Relaxed structures: Cs2HgCl4

Biaxial strain was applied to Cs2HgCl4 in the (010) plane. Positive strain is tensile. The atoms and the rest of the lattice relaxed, so that the only stress is the imposed one.

Cs2HgCl4 (P21), relaxed in PBEsol+D3(BJ) (SIESTA) (doubtful: it relaxed to a cell whose proportions differ from the given one's by over 8%):
{"group": "P2_1", "cell": {"a": 6.753, "b": 7.135, "c": 9.665, "beta": 109.24}, "sites": [["Cl", "2a", 0.1927, 0.7427, 0.5411], ["Cl", "2a", 0.2779, 0.0163, 0.2052], ["Cl", "2a", 0.278, 0.4689, 0.2052], ["Cl", "2a", 0.2925, 0.2424, 0.8614], ["Cs", "2a", 0.2243, 0.7426, 0.8969], ["Cs", "2a", 0.3344, 0.2426, 0.5293], ["Hg", "2a", 0.0884, 0.7425, 0.2613]]}

Cs2HgCl4 (P21), -1.6% biaxial strain in the (010) plane, relaxed in PBEsol (VASP):
{"group": "P2_1", "cell": {"a": 7.31, "b": 7.464, "c": 9.563, "beta": 109.66}, "sites": [["Cl", "2a", 0.0143, 0.0209, 0.7753], ["Cl", "2a", 0.0296, 0.5018, 0.7803], ["Cl", "2a", 0.3753, 0.2409, 0.557], ["Cl", "2a", 0.4249, 0.2479, 0.132], ["Cs", "2a", 0.2015, 0.7672, 0.5413], ["Cs", "2a", 0.293, 0.7664, 0.0836], ["Hg", "2a", 0.2091, 0.2568, 0.2812]]}

Cs2HgCl4 (P21), -0.8% biaxial strain in the (010) plane, relaxed in PBEsol (VASP):
{"group": "P2_1", "cell": {"a": 7.369, "b": 7.404, "c": 9.641, "beta": 109.66}, "sites": [["Cl", "2a", 0.0144, 0.0198, 0.7744], ["Cl", "2a", 0.023, 0.4997, 0.7775], ["Cl", "2a", 0.3788, 0.246, 0.5574], ["Cl", "2a", 0.4242, 0.2541, 0.1332], ["Cs", "2a", 0.2028, 0.7637, 0.5429], ["Cs", "2a", 0.2906, 0.7617, 0.0811], ["Hg", "2a", 0.2129, 0.2571, 0.2841]]}

Cs2HgCl4 (P21), +0.8% biaxial strain in the (010) plane, relaxed in PBEsol (VASP):
{"group": "P2_1", "cell": {"a": 7.488, "b": 7.324, "c": 9.796, "beta": 109.66}, "sites": [["Cl", "2a", 0.01, 0.0183, 0.7715], ["Cl", "2a", 0.0129, 0.4982, 0.7728], ["Cl", "2a", 0.3866, 0.2533, 0.5579], ["Cl", "2a", 0.424, 0.2565, 0.1364], ["Cs", "2a", 0.2046, 0.7597, 0.5453], ["Cs", "2a", 0.2852, 0.7587, 0.0761], ["Hg", "2a", 0.2206, 0.2573, 0.2898]]}

Cs2HgCl4 (P21), +0.8% biaxial strain in the (010) plane, relaxed in PBEsol+D3(BJ) (SIESTA) (doubtful: it relaxed to a cell whose proportions differ from the given one's by over 8%):
{"group": "P2_1", "cell": {"a": 6.805, "b": 7.105, "c": 9.743, "beta": 109.24}, "sites": [["Cl", "2a", 0.1906, 0.7426, 0.5446], ["Cl", "2a", 0.2759, 0.4701, 0.2088], ["Cl", "2a", 0.276, 0.0151, 0.2088], ["Cl", "2a", 0.2907, 0.2425, 0.8613], ["Cs", "2a", 0.2217, 0.7425, 0.9013], ["Cs", "2a", 0.3369, 0.2426, 0.5314], ["Hg", "2a", 0.0865, 0.7426, 0.2678]]}

Cs2HgCl4 (P21), +1.6% biaxial strain in the (010) plane, relaxed in PBEsol (VASP):
{"group": "P2_1", "cell": {"a": 7.547, "b": 7.287, "c": 9.874, "beta": 109.66}, "sites": [["Cl", "2a", 0.0067, 0.018, 0.7693], ["Cl", "2a", 0.0086, 0.498, 0.77], ["Cl", "2a", 0.391, 0.2547, 0.5584], ["Cl", "2a", 0.4231, 0.2569, 0.1377], ["Cs", "2a", 0.2062, 0.7588, 0.5469], ["Cs", "2a", 0.2806, 0.7581, 0.0729], ["Hg", "2a", 0.2247, 0.2574, 0.2931]]}

Cs2HgCl4 (P21), +1.6% biaxial strain in the (010) plane, relaxed in PBEsol+D3(BJ) (SIESTA) (doubtful: it relaxed to a cell whose proportions differ from the given one's by over 8%):
{"group": "P2_1", "cell": {"a": 6.859, "b": 7.074, "c": 9.82, "beta": 109.24}, "sites": [["Cl", "2a", 0.1877, 0.7431, 0.5468], ["Cl", "2a", 0.2737, 0.0139, 0.2116], ["Cl", "2a", 0.2737, 0.4711, 0.2118], ["Cl", "2a", 0.2894, 0.2424, 0.8607], ["Cs", "2a", 0.2197, 0.7423, 0.9049], ["Cs", "2a", 0.3394, 0.2427, 0.533], ["Hg", "2a", 0.0839, 0.7425, 0.2727]]}

Cs2HgCl4 (P21), +1.6% biaxial strain in the (010) plane, other dimensions held, relaxed in PBEsol (VASP):
{"group": "P2_1", "cell": {"a": 7.547, "b": 7.362, "c": 9.874, "beta": 109.66}, "sites": [["Cl", "2a", 0.0043, 0.0169, 0.7686], ["Cl", "2a", 0.0074, 0.4998, 0.7699], ["Cl", "2a", 0.3914, 0.253, 0.5584], ["Cl", "2a", 0.4243, 0.2564, 0.138], ["Cs", "2a", 0.2047, 0.7599, 0.5461], ["Cs", "2a", 0.2798, 0.7587, 0.0729], ["Hg", "2a", 0.2255, 0.2573, 0.2931]]}

Cs2HgCl4 (P21), +1.6% biaxial strain in the (010) plane, other dimensions held, relaxed in PBEsol+D3(BJ) (SIESTA) (doubtful: it relaxed to a cell whose proportions differ from the given one's by over 8%):
{"group": "P2_1", "cell": {"a": 6.859, "b": 7.135, "c": 9.82, "beta": 109.24}, "sites": [["Cl", "2a", 0.1887, 0.7429, 0.5461], ["Cl", "2a", 0.2726, 0.4711, 0.2115], ["Cl", "2a", 0.2727, 0.014, 0.2115], ["Cl", "2a", 0.2887, 0.2424, 0.8605], ["Cs", "2a", 0.2208, 0.7424, 0.9047], ["Cs", "2a", 0.3386, 0.2427, 0.5326], ["Hg", "2a", 0.0853, 0.7426, 0.2718]]}
